Computed properties of BaScAl2O6 (R-3)

This crystal was built from BaScB2O6 (R-3) by replacing B by Al.

r2SCAN: meta-GGA DFT (VASP), gave the structure
MACE-MPA-0: machine-learned potential, relaxed for itself

Computing times, on virtual CPUs of a shared Intel Xeon server
Method | k-points | One run
r2SCAN (VASP) | 7×7×7 | 4.8 min on 2 CPUs
SCAN (VASP) | 7×7×7 | 7.5 min on 2 CPUs
OFR2 (VASP) | 7×7×7 | 3.8 min on 4 CPUs
MACE-MPA-0 | n/a | under 1 s on 1 CPU
One run is the wall time to compute the 10-atom cell from scratch, at fixed geometry with those k-points, plus any analysis of its bands, orbitals and charges, which differs between methods.

An atom moved by 1.2 Å as the cell relaxed, so its bonds may not be those that it was built with. A machine-learned potential finds that this structure, once disturbed, distorts and gains at least 7 meV per atom. The density of states is a broadened average over interpolated bands, and can be 20% or more from the value at the Fermi level itself.

{"space_group": "R-3 (No. 148, hexagonal axes)", "abc_angstrom": [5.124, 5.124, 18.739], "angles": [90, 90, 120], "sites": [["Al", "6c", 0, 0, 0.1732], ["O", "18f", 0.339, 0.0292, 0.2198], ["Sc", "3b", 0, 0, 0.5], ["Ba", "3a", 0, 0, 0]]}

Method | Formation energy (eV/atom) | Volume per atom (Å³) | Bulk modulus (GPa) | Density of states at E_F (states/eV per atom)
r2SCAN | −3.107 | 14.20 | n/a | 0.92
MACE-MPA-0 | −2.998 | 15.03 | 89 | n/a

It has no band gap in r2SCAN, and the states at the Fermi level are mainly O p. The hybrid HSE06 in the program VASP has no result, as it failed a test of convergence.

At 0 K, MACE-MPA-0 finds it unstable, with imaginary vibration in a supercell of 80 atoms (down to 60i cm⁻¹).